Relaxed structures: MgLaAuAl

Films of MgLaAuAl with (110) faces were cut to different thicknesses. Each has the bulk's composition, and bare surfaces. The in-plane lattice was held at the bulk's, and all atoms relaxed.

The (110) surface of MgLaAuAl (F-43m), 7.6 Å film, relaxed in PBE (GPAW):
12
Lattice="7.1939 0 0 0 5.0869 0 0 0 18.0869" pbc="T T F"
Al 2.111 0 6.124
La 0.046 2.543 6.371
Mg 3.557 2.543 6.731
Au 5.304 0 6.794
La 3.391 0 9.043
Mg 7.171 0 9.043
Au 1.436 2.543 9.043
Al 5.531 2.543 9.043
Au 5.304 0 11.293
Mg 3.557 2.543 11.356
La 0.046 2.543 11.716
Al 2.111 0 11.963

The (110) surface of MgLaAuAl (F-43m), 10.2 Å film, relaxed in PBE (GPAW):
16
Lattice="7.1939 0 0 0 5.0869 0 0 0 20.6303" pbc="T T F"
Al 2.1 0 6.235
La 0.021 2.543 6.264
Mg 3.553 2.543 6.629
Au 5.223 0 6.736
Au 1.629 2.543 8.794
Al 5.453 2.543 8.836
Mg 0.052 0 8.888
La 3.551 0 9.2
La 7.148 2.543 11.43
Mg 3.649 2.543 11.742
Al 1.856 0 11.794
Au 5.226 0 11.837
Au 1.626 2.543 13.894
Mg 7.15 0 14.002
La 3.618 0 14.366
Al 5.697 2.543 14.395

The (110) surface of MgLaAuAl (F-43m), 12.7 Å film, relaxed in PBE (GPAW):
20
Lattice="7.1939 0 0 0 5.0869 0 0 0 23.1738" pbc="T T F"
Al 2.175 0 6.158
La 0.05 2.543 6.302
Au 5.221 0 6.741
Mg 3.554 2.543 6.695
Mg 0.024 0 8.917
Au 1.552 2.543 8.894
Al 5.512 2.543 8.917
La 3.528 0 9.154
Al 1.662 0 11.587
Au 5.474 0 11.587
Mg 3.607 2.543 11.587
La 7.173 2.543 11.587
La 3.528 0 14.02
Mg 0.024 0 14.257
Au 1.552 2.543 14.28
Al 5.512 2.543 14.256
Au 5.221 0 16.433
Mg 3.554 2.543 16.479
La 0.05 2.543 16.872
Al 2.175 0 17.016
